Relaxed structures: SrTiNi2Sb2

Films of SrTiNi2Sb2 with (11-20) faces were cut to different thicknesses. Each has the bulk's composition, and bare surfaces. Indices refer to the conventional cell of the ordered crystal (R3m). The in-plane lattice was held at the bulk's, and all atoms relaxed.

The (11-20) surface of SrTiNi2Sb2 (R3m), 4.3 Å film, relaxed in PBE (VASP):
12
Lattice="8.4488 0.0005 0 -2.2049 7.1424 0 0 0 15.1579" pbc="T T F"
Sb 7.164 3.675 6.172
Sr 1.658 1.752 6.295
Ni 4.745 2.759 6.53
Sb 2.353 7.119 6.539
Ti 4.771 5.428 6.924
Ni -1.502 6.052 6.916
Ti 5.873 1.857 8.234
Ni -0.399 2.481 8.242
Sb 3.456 3.548 8.619
Ni 3.643 6.33 8.628
Sr 0.556 5.324 8.863
Sb 8.266 0.104 8.986

The (11-20) surface of SrTiNi2Sb2 (R3m), 6.5 Å film, relaxed in PBE (VASP):
18
Lattice="8.4488 0.0005 0 -2.2049 7.1424 0 0 0 17.3159" pbc="T T F"
Sr 1.593 1.798 6.247
Sb 7.104 3.486 6.227
Sb 4.838 0.105 6.378
Ni 4.72 2.735 6.733
Ni -1.504 5.949 6.689
Ti 4.778 5.34 6.774
Sb 8.283 0.147 8.658
Ti 5.771 1.808 8.658
Ni -0.504 2.669 8.658
Sb 3.272 3.598 8.658
Sr 0.648 5.587 8.658
Ni 3.658 6.294 8.658
Ti 4.778 5.34 10.542
Ni 4.72 2.735 10.582
Ni -1.504 5.949 10.626
Sb 4.838 0.105 10.937
Sr 1.593 1.798 11.069
Sb 7.104 3.486 11.089

The (11-20) surface of SrTiNi2Sb2 (R3m), 8.6 Å film, relaxed in PBE (VASP):
24
Lattice="8.4488 0.0005 0 -2.2049 7.1424 0 0 0 19.4738" pbc="T T F"
Sb 7.135 3.527 6.193
Sr 1.636 1.776 6.3
Sb 4.811 0.073 6.45
Ni 4.795 2.715 6.739
Ni -1.529 5.981 6.667
Ti 4.773 5.375 6.818
Ni -0.461 2.592 8.532
Sb 3.379 3.636 8.646
Sr 0.558 5.472 8.571
Sb 8.265 0.065 8.718
Ti 5.815 1.776 8.651
Ni 3.613 6.298 8.755
Ni 4.716 2.727 10.719
Sb 4.481 0.065 10.828
Sb 7.163 3.636 10.755
Ti 4.712 5.348 10.823
Sr 1.661 1.901 10.903
Ni -1.564 6.163 10.942
Ti 5.875 1.804 12.656
Ni 3.693 6.286 12.735
Ni -0.427 2.41 12.807
Sb 3.709 3.644 13.024
Sr 0.534 5.347 13.173
Sb 6.033 7.098 13.281
